Relaxed structures: BaIrO3

In BaIrO3, one Ba atom in 6 (10-fold site) was replaced by Sc or Bi. All runs used one cell of 30 atoms, in which the atoms and the lattice relaxed.

BaIrO3 (C2/c), relaxed in HSE06:
{"group": "C2/c", "cell": {"a": 5.743, "b": 9.85, "c": 14.316, "beta": 91.54}, "sites": [["Ba", "4e", 0, 0.0024, 0.75], ["Ba", "8f", 0.01, 0.336, 0.5922], ["Ir", "4a", 0, 0, 0], ["Ir", "8f", 0.0117, 0.329, 0.1542], ["O", "4e", 0, 0.4749, 0.25], ["O", "8f", 0.0186, 0.1602, 0.0773], ["O", "8f", 0.195, 0.0929, 0.9052], ["O", "8f", 0.204, 0.4289, 0.44], ["O", "8f", 0.2229, 0.2557, 0.2573]]}

BaIrO3 (C2/c), relaxed in HSE12s:
{"group": "C2/c", "cell": {"a": 5.722, "b": 9.816, "c": 14.246, "beta": 91.67}, "sites": [["Ba", "4e", 0, 0.0037, 0.25], ["Ba", "8f", 0.0086, 0.3367, 0.093], ["Ir", "4a", 0, 0, 0], ["Ir", "8f", 0.0108, 0.3283, 0.6542], ["O", "4e", 0, 0.4745, 0.75], ["O", "8f", 0.0174, 0.1582, 0.5785], ["O", "8f", 0.1994, 0.093, 0.4067], ["O", "8f", 0.2087, 0.4272, 0.9396], ["O", "8f", 0.2225, 0.2549, 0.757]]}

Sc substituting for Ba (10-fold site) in BaIrO3 (C2/c), 1 in 6, relaxed in r2SCAN:
30
Lattice="-5.7451 -0.0217 0.0892 -2.8542 4.9366 0.0414 0.558 0.0117 -14.0832" pbc="T T T"
O -3.648 0.745 -13.318
O -2.209 3.349 -12.907
O -0.671 0.905 -12.794
Ba -5.24 3.262 -12.639
Ir -2.388 1.586 -11.914
O -3.751 2.275 -10.594
O -2.455 0.105 -10.528
Ba -2.464 4.855 -10.523
O -1.205 2.314 -10.447
Ir -2.544 1.589 -9.127
O -4.207 0.778 -8.271
Ba -5.416 3.242 -8.347
O -2.819 3.353 -8.121
O -1.197 0.894 -7.74
Ir -8.202 4.907 -6.77
O -6.592 3.962 -6.171
Ba -2.482 1.711 -5.686
O -4.999 1.42 -5.444
O -3.597 4.35 -5.215
Ir -5.353 3.337 -4.759
O -6.743 2.36 -3.653
Sc -5.302 0.553 -3.456
O -5.964 4.849 -3.464
O -4.353 2.517 -3.208
Ir -5.878 3.301 -2.11
O -7.658 4.162 -1.614
O -5.919 1.369 -1.45
Ba -2.86 1.687 -1.251
O -4.687 4.135 -0.731
Ir -2.976 4.899 -0.096

Sc substituting for Ba (10-fold site) in BaIrO3 (C2/c), 1 in 6, relaxed in PBEsol:
30
Lattice="-5.7016 -0.0193 0.1019 -2.8346 4.8881 0.0418 0.5855 0.0284 -14.0385" pbc="T T T"
O -3.568 0.782 -13.312
O -2.124 3.355 -12.819
O -0.619 0.913 -12.74
Ba -5.168 3.246 -12.573
Ir -2.342 1.577 -11.881
O -3.699 2.263 -10.563
O -2.416 0.103 -10.488
Ba -2.427 4.811 -10.489
O -1.167 2.293 -10.404
Ir -2.506 1.58 -9.088
O -4.186 0.805 -8.254
Ba -5.364 3.225 -8.325
O -2.796 3.346 -8.114
O -1.203 0.898 -7.677
Ir -8.129 4.875 -6.74
O -6.493 3.961 -6.172
Ba -2.459 1.716 -5.66
O -4.947 1.415 -5.413
O -3.549 4.31 -5.188
Ir -5.302 3.313 -4.737
O -6.693 2.345 -3.637
Sc -5.27 0.54 -3.437
O -5.905 4.813 -3.439
O -4.309 2.493 -3.184
Ir -5.828 3.267 -2.088
O -7.6 4.119 -1.599
O -5.905 1.337 -1.456
Ba -2.827 1.667 -1.254
O -4.66 4.06 -0.683
Ir -2.95 4.846 -0.093

Sc substituting for Ba (10-fold site) in BaIrO3 (C2/c), 1 in 6, relaxed in HSE12s:
30
Lattice="-5.7002 -0.0286 0.0777 -2.825 4.9157 0.0874 0.5283 -0.1348 -13.9367" pbc="T T T"
O -3.643 0.498 -13.155
O -2.329 3.201 -12.805
O -0.694 0.815 -12.67
Ba -5.223 3.141 -12.471
Ir -2.395 1.465 -11.765
O -3.769 2.123 -10.468
O -2.439 0.021 -10.402
Ba -2.454 4.747 -10.365
O -1.219 2.213 -10.325
Ir -2.544 1.488 -9.022
Ba -5.39 3.12 -8.252
O -4.168 0.654 -8.128
O -2.808 3.256 -8.046
O -1.112 0.894 -7.647
Ir -8.163 4.759 -6.671
O -6.694 3.721 -6.057
Ba -2.464 1.58 -5.581
O -4.989 1.287 -5.376
O -3.648 4.219 -5.283
Ir -5.346 3.213 -4.715
O -6.672 2.25 -3.544
Sc -5.182 0.556 -3.364
O -5.908 4.748 -3.445
O -4.284 2.475 -3.179
Ir -5.781 3.282 -2.072
O -7.58 4.156 -1.559
O -5.754 1.426 -1.298
Ba -2.82 1.724 -1.204
O -4.645 4.275 -0.742
Ir -2.953 4.902 -0.049

Bi substituting for Ba (10-fold site) in BaIrO3 (C2/c), 1 in 6, relaxed in r2SCAN:
30
Lattice="-5.7347 0.0122 -0.0007 -2.8779 4.9673 0.0028 0.3299 -0.01 -14.3144" pbc="T T T"
O -3.935 1.04 -13.506
O -0.963 0.85 -13.033
O -2.315 3.45 -12.999
Ba -5.4 3.329 -12.904
Ir -2.574 1.631 -12.095
O -3.936 2.332 -10.804
Ba -5.482 0.006 -10.735
O -2.642 0.129 -10.701
O -1.362 2.327 -10.629
Ir -2.704 1.646 -9.331
Ba -5.575 3.345 -8.5
O -2.901 3.521 -8.53
O -4.23 0.907 -8.211
O -1.266 1.106 -7.973
Ir -2.713 4.925 -7.109
O -6.982 3.814 -6.33
O -4.072 4.03 -6.03
Ba -2.675 1.625 -5.812
O -5.363 1.375 -5.637
Ir -5.618 3.294 -4.944
O -6.961 2.575 -3.668
O -5.923 4.887 -3.611
Bi -5.402 0.357 -3.443
O -4.456 2.473 -3.435
Ir -5.807 3.366 -2.214
O -5.922 1.456 -1.464
O -7.428 4.302 -1.45
Ba -2.862 1.728 -1.282
O -4.454 3.942 -0.801
Ir -0.05 0.004 -0.02

Bi substituting for Ba (10-fold site) in BaIrO3 (C2/c), 1 in 6, relaxed in PBEsol:
30
Lattice="-5.7048 0.0014 0.033 -2.8537 4.9089 0.013 0.4123 0.01 -14.2339" pbc="T T T"
O -3.795 1.02 -13.468
O -0.824 0.868 -12.908
O -2.199 3.425 -12.909
Ba -5.295 3.28 -12.789
Ir -2.477 1.611 -12.034
O -3.847 2.293 -10.749
O -2.562 0.118 -10.643
Ba -2.563 4.869 -10.645
O -1.293 2.302 -10.541
Ir -2.654 1.61 -9.256
Ba -5.528 3.275 -8.471
O -4.281 0.853 -8.351
O -2.941 3.435 -8.397
O -1.295 1.057 -7.847
Ir -8.339 4.897 -7.016
O -6.793 3.851 -6.328
Ba -2.582 1.673 -5.737
O -3.826 4.139 -5.661
O -5.175 1.424 -5.626
Ir -5.496 3.301 -4.893
O -6.871 2.529 -3.652
Bi -5.4 0.346 -3.478
O -5.839 4.837 -3.54
O -4.393 2.487 -3.366
Ir -5.777 3.317 -2.155
O -5.942 1.416 -1.429
O -7.452 4.171 -1.436
Ba -2.865 1.69 -1.299
O -4.484 3.905 -0.719
Ir -2.912 4.902 -0.015

Bi substituting for Ba (10-fold site) in BaIrO3 (C2/c), 1 in 6, relaxed in HSE06:
30
Lattice="-5.7074 0.0043 0.0031 -2.8574 4.9623 -0.0113 0.3379 0.0364 -14.2122" pbc="T T T"
O -3.947 1.079 -13.443
O -2.26 3.439 -12.983
O -0.926 0.818 -12.912
Ba -5.365 3.333 -12.8
Ir -2.566 1.637 -12.019
O -3.933 2.319 -10.734
Ba -2.618 4.924 -10.659
O -2.636 0.146 -10.621
O -1.371 2.308 -10.545
Ir -2.716 1.642 -9.267
Ba -5.558 3.318 -8.478
O -2.927 3.473 -8.414
O -4.255 0.854 -8.247
O -1.26 1.084 -7.893
Ir -2.672 4.941 -7.065
O -6.905 3.875 -6.318
Ba -2.617 1.684 -5.76
O -3.956 4.18 -5.849
O -5.257 1.432 -5.637
Ir -5.555 3.342 -4.922
O -6.893 2.591 -3.664
O -5.879 4.907 -3.587
Bi -5.374 0.441 -3.456
O -4.437 2.525 -3.407
Ir -5.792 3.393 -2.194
O -5.91 1.48 -1.446
O -7.407 4.331 -1.441
Ba -2.852 1.755 -1.279
O -4.407 3.955 -0.799
Ir -0.062 0.009 -0.034

Bi substituting for Ba (10-fold site) in BaIrO3 (C2/c), 1 in 6, relaxed in HSE12s:
30
Lattice="-5.6801 0 -0.0023 -2.84 4.9471 -0.0091 0.3229 0.0226 -14.1627" pbc="T T T"
O -3.941 1.031 -13.379
O -0.943 0.807 -12.899
O -2.279 3.413 -12.945
Ba -5.35 3.314 -12.758
Ir -2.565 1.622 -11.971
O -3.925 2.306 -10.69
O -2.631 0.139 -10.582
Ba -2.614 4.905 -10.624
O -1.371 2.294 -10.515
Ir -2.706 1.632 -9.237
Ba -5.534 3.3 -8.454
O -2.898 3.45 -8.381
O -4.227 0.834 -8.204
O -1.249 1.063 -7.877
Ir -2.666 4.918 -7.038
O -6.9 3.859 -6.286
O -3.961 4.154 -5.869
Ba -2.616 1.669 -5.735
O -5.263 1.412 -5.616
Ir -5.543 3.322 -4.907
O -6.864 2.566 -3.64
O -5.866 4.887 -3.58
Bi -5.345 0.447 -3.45
O -4.421 2.505 -3.407
Ir -5.761 3.376 -2.19
O -5.855 1.475 -1.437
O -7.348 4.318 -1.409
Ba -2.832 1.746 -1.276
O -4.356 3.952 -0.815
Ir -0.051 0.009 -0.035
